Computed properties of Ba2Y2O5 (C2/m)

The starting structure is a calculated one from the Alexandria database (agm003316654).

Method
We optimised the atoms and lattice with plane-wave HSE06 in our DFT code, keeping the symmetry. For comparison we relaxed it with r2SCAN (our DFT code) and the machine-learned potential MACE-MPA-0+D3(BJ).

Computing times, on virtual CPUs of a shared AMD EPYC server
Method | k-points | One run
HSE06 (our DFT code) | 7×7×5 | 70 s on 4 CPUs
r2SCAN (our DFT code) | 7×7×5 | 90 s on 1 CPU
r2SCAN+D3(BJ)-ATM (our DFT code) | 7×7×5 | 61 s on 2 CPUs
r2SCAN-L (VASP) | 7×7×5 | not given
v2-sregTM (VASP) | 7×7×5 | not given
MACE-MPA-0+D3(BJ) | n/a | under 1 s on 1 CPU
One run is the wall time to compute the 9-atom cell from scratch, at fixed geometry with those k-points, plus any analysis of its bands, orbitals and charges, which differs between methods.

Structure
{"space_group": "C2/m (No. 12)", "abc_angstrom": [12.328, 4.278, 7.089], "angles": [90, 123.8, 90], "sites": [["O", "2a", 0, 0, 0], ["O", "4i", 0.1135, 0, 0.7266], ["O", "4i", 0.3443, 0, 0.6192], ["Y", "4i", 0.1122, 0, 0.4136], ["Ba", "4i", 0.3702, 0, 0.0194]]}

Ba has 7 O at 2.65 to 2.99 Å; Y has 6 O at 2.21 to 2.45 Å.

Properties
Band gap (eV): HSE06 gives 4.38, r2SCAN gives 3.34
Formation energy (eV/atom): HSE06 gives −3.179, r2SCAN gives −3.355, MACE-MPA-0+D3(BJ) gives −3.273
Volume per atom (Å³): HSE06 gives 17.26, r2SCAN gives 17.37, MACE-MPA-0+D3(BJ) gives 17.59
Bulk modulus (GPa): MACE-MPA-0+D3(BJ) gives 103
Harmonic-mean electron mass (m_e): r2SCAN gives 0.711
Harmonic-mean hole mass (m_e): r2SCAN gives 1.38

In HSE06 the gap is indirect.

Stability
At 0 K, PBEsol in our DFT code finds no imaginary vibration at the zone centre.